Relaxed structures: La2Cu2PbSn

Biaxial strain was applied to La2Cu2PbSn in the (0001) plane. Positive strain is tensile. The atoms and the rest of the lattice relaxed, so that the only stress is the imposed one.

La2Cu2PbSn (P-6m2), unstable to distortion according to a learned potential, relaxed in PBEsol (GPAW):
{"group": "P-6m2", "cell": {"a": 4.579, "c": 8.082}, "sites": [["Cu", "1c", "1/3", "2/3", 0], ["Cu", "1f", "2/3", "1/3", 0.5], ["La", "2g", 0, 0, 0.248], ["Pb", "1d", "1/3", "2/3", 0.5], ["Sn", "1e", "2/3", "1/3", 0]]}

La2Cu2PbSn (P-6m2), unstable to distortion according to a learned potential, relaxed in LDA (VASP):
{"group": "P-6m2", "cell": {"a": 4.543, "c": 8.006}, "sites": [["Cu", "1c", "1/3", "2/3", 0], ["Cu", "1f", "2/3", "1/3", 0.5], ["La", "2g", 0, 0, 0.2478], ["Pb", "1d", "1/3", "2/3", 0.5], ["Sn", "1e", "2/3", "1/3", 0]]}

La2Cu2PbSn (P-6m2), unstable to distortion according to a learned potential, relaxed in r2SCAN+D3(BJ) (VASP):
{"group": "P-6m2", "cell": {"a": 4.585, "c": 8.236}, "sites": [["Cu", "1c", "1/3", "2/3", 0], ["Cu", "1f", "2/3", "1/3", 0.5], ["La", "2g", 0, 0, 0.2483], ["Pb", "1d", "1/3", "2/3", 0.5], ["Sn", "1e", "2/3", "1/3", 0]]}

La2Cu2PbSn (P-6m2), -1.6% biaxial strain in the (0001) plane, relaxed in r2SCAN (VASP):
{"group": "P-6m2", "cell": {"a": 4.529, "c": 8.486}, "sites": [["Cu", "1c", "1/3", "2/3", 0], ["Cu", "1f", "2/3", "1/3", 0.5], ["La", "2g", 0, 0, 0.2482], ["Pb", "1d", "1/3", "2/3", 0.5], ["Sn", "1e", "2/3", "1/3", 0]]}

La2Cu2PbSn (P-6m2), -1.6% biaxial strain in the (0001) plane, relaxed in PBEsol (GPAW):
{"group": "P-6m2", "cell": {"a": 4.506, "c": 8.234}, "sites": [["Cu", "1c", "1/3", "2/3", 0], ["Cu", "1f", "2/3", "1/3", 0.5], ["La", "2g", 0, 0, 0.2479], ["Pb", "1d", "1/3", "2/3", 0.5], ["Sn", "1e", "2/3", "1/3", 0]]}

La2Cu2PbSn (P-6m2), -1.6% biaxial strain in the (0001) plane, relaxed in LDA (VASP):
{"group": "P-6m2", "cell": {"a": 4.47, "c": 8.166}, "sites": [["Cu", "1c", "1/3", "2/3", 0], ["Cu", "1f", "2/3", "1/3", 0.5], ["La", "2g", 0, 0, 0.2477], ["Pb", "1d", "1/3", "2/3", 0.5], ["Sn", "1e", "2/3", "1/3", 0]]}

La2Cu2PbSn (P-6m2), -0.8% biaxial strain in the (0001) plane, relaxed in r2SCAN (VASP):
{"group": "P-6m2", "cell": {"a": 4.566, "c": 8.414}, "sites": [["Cu", "1c", "1/3", "2/3", 0], ["Cu", "1f", "2/3", "1/3", 0.5], ["La", "2g", 0, 0, 0.2483], ["Pb", "1d", "1/3", "2/3", 0.5], ["Sn", "1e", "2/3", "1/3", 0]]}

La2Cu2PbSn (P-6m2), -0.8% biaxial strain in the (0001) plane, relaxed in PBEsol (GPAW):
{"group": "P-6m2", "cell": {"a": 4.542, "c": 8.159}, "sites": [["Cu", "1c", "1/3", "2/3", 0], ["Cu", "1f", "2/3", "1/3", 0.5], ["La", "2g", 0, 0, 0.248], ["Pb", "1d", "1/3", "2/3", 0.5], ["Sn", "1e", "2/3", "1/3", 0]]}

La2Cu2PbSn (P-6m2), -0.8% biaxial strain in the (0001) plane, relaxed in LDA (VASP):
{"group": "P-6m2", "cell": {"a": 4.507, "c": 8.087}, "sites": [["Cu", "1c", "1/3", "2/3", 0], ["Cu", "1f", "2/3", "1/3", 0.5], ["La", "2g", 0, 0, 0.2478], ["Pb", "1d", "1/3", "2/3", 0.5], ["Sn", "1e", "2/3", "1/3", 0]]}

La2Cu2PbSn (P-6m2), +0.8% biaxial strain in the (0001) plane, relaxed in r2SCAN (VASP):
{"group": "P-6m2", "cell": {"a": 4.64, "c": 8.274}, "sites": [["Cu", "1c", "1/3", "2/3", 0], ["Cu", "1f", "2/3", "1/3", 0.5], ["La", "2g", 0, 0, 0.2484], ["Pb", "1d", "1/3", "2/3", 0.5], ["Sn", "1e", "2/3", "1/3", 0]]}

La2Cu2PbSn (P-6m2), +0.8% biaxial strain in the (0001) plane, relaxed in PBEsol (GPAW):
{"group": "P-6m2", "cell": {"a": 4.615, "c": 8.001}, "sites": [["Cu", "1c", "1/3", "2/3", 0], ["Cu", "1f", "2/3", "1/3", 0.5], ["La", "2g", 0, 0, 0.2481], ["Pb", "1d", "1/3", "2/3", 0.5], ["Sn", "1e", "2/3", "1/3", 0]]}

La2Cu2PbSn (P-6m2), +0.8% biaxial strain in the (0001) plane, relaxed in LDA (VASP):
{"group": "P-6m2", "cell": {"a": 4.579, "c": 7.921}, "sites": [["Cu", "1c", "1/3", "2/3", 0], ["Cu", "1f", "2/3", "1/3", 0.5], ["La", "2g", 0, 0, 0.2479], ["Pb", "1d", "1/3", "2/3", 0.5], ["Sn", "1e", "2/3", "1/3", 0]]}

La2Cu2PbSn (P-6m2), +1.6% biaxial strain in the (0001) plane, relaxed in r2SCAN (VASP):
{"group": "P-6m2", "cell": {"a": 4.677, "c": 8.207}, "sites": [["Cu", "1c", "1/3", "2/3", 0], ["Cu", "1f", "2/3", "1/3", 0.5], ["La", "2g", 0, 0, 0.2485], ["Pb", "1d", "1/3", "2/3", 0.5], ["Sn", "1e", "2/3", "1/3", 0]]}

La2Cu2PbSn (P-6m2), +1.6% biaxial strain in the (0001) plane, relaxed in PBEsol (GPAW):
{"group": "P-6m2", "cell": {"a": 4.652, "c": 7.919}, "sites": [["Cu", "1c", "1/3", "2/3", 0], ["Cu", "1f", "2/3", "1/3", 0.5], ["La", "2g", 0, 0, 0.2481], ["Pb", "1d", "1/3", "2/3", 0.5], ["Sn", "1e", "2/3", "1/3", 0]]}

La2Cu2PbSn (P-6m2), +1.6% biaxial strain in the (0001) plane, relaxed in LDA (VASP):
{"group": "P-6m2", "cell": {"a": 4.616, "c": 7.836}, "sites": [["Cu", "1c", "1/3", "2/3", 0], ["Cu", "1f", "2/3", "1/3", 0.5], ["La", "2g", 0, 0, 0.2479], ["Pb", "1d", "1/3", "2/3", 0.5], ["Sn", "1e", "2/3", "1/3", 0]]}

La2Cu2PbSn (P-6m2), +1.6% biaxial strain in the (0001) plane, relaxed in r2SCAN+D3(BJ) (VASP):
{"group": "P-6m2", "cell": {"a": 4.659, "c": 8.105}, "sites": [["Cu", "1c", "1/3", "2/3", 0], ["Cu", "1f", "2/3", "1/3", 0.5], ["La", "2g", 0, 0, 0.2483], ["Pb", "1d", "1/3", "2/3", 0.5], ["Sn", "1e", "2/3", "1/3", 0]]}

La2Cu2PbSn (P-6m2), +1.6% biaxial strain in the (0001) plane, other dimensions held, relaxed in r2SCAN (VASP):
{"group": "P-6m2", "cell": {"a": 4.677, "c": 8.34}, "sites": [["Cu", "1c", "1/3", "2/3", 0], ["Cu", "1f", "2/3", "1/3", 0.5], ["La", "2g", 0, 0, 0.2483], ["Pb", "1d", "1/3", "2/3", 0.5], ["Sn", "1e", "2/3", "1/3", 0]]}

La2Cu2PbSn (P-6m2), +1.6% biaxial strain in the (0001) plane, other dimensions held, relaxed in PBEsol (GPAW):
{"group": "P-6m2", "cell": {"a": 4.652, "c": 8.082}, "sites": [["Cu", "1c", "1/3", "2/3", 0], ["Cu", "1f", "2/3", "1/3", 0.5], ["La", "2g", 0, 0, 0.248], ["Pb", "1d", "1/3", "2/3", 0.5], ["Sn", "1e", "2/3", "1/3", 0]]}

La2Cu2PbSn (P-6m2), +1.6% biaxial strain in the (0001) plane, other dimensions held, relaxed in LDA (VASP):
{"group": "P-6m2", "cell": {"a": 4.616, "c": 8.006}, "sites": [["Cu", "1c", "1/3", "2/3", 0], ["Cu", "1f", "2/3", "1/3", 0.5], ["La", "2g", 0, 0, 0.2479], ["Pb", "1d", "1/3", "2/3", 0.5], ["Sn", "1e", "2/3", "1/3", 0]]}
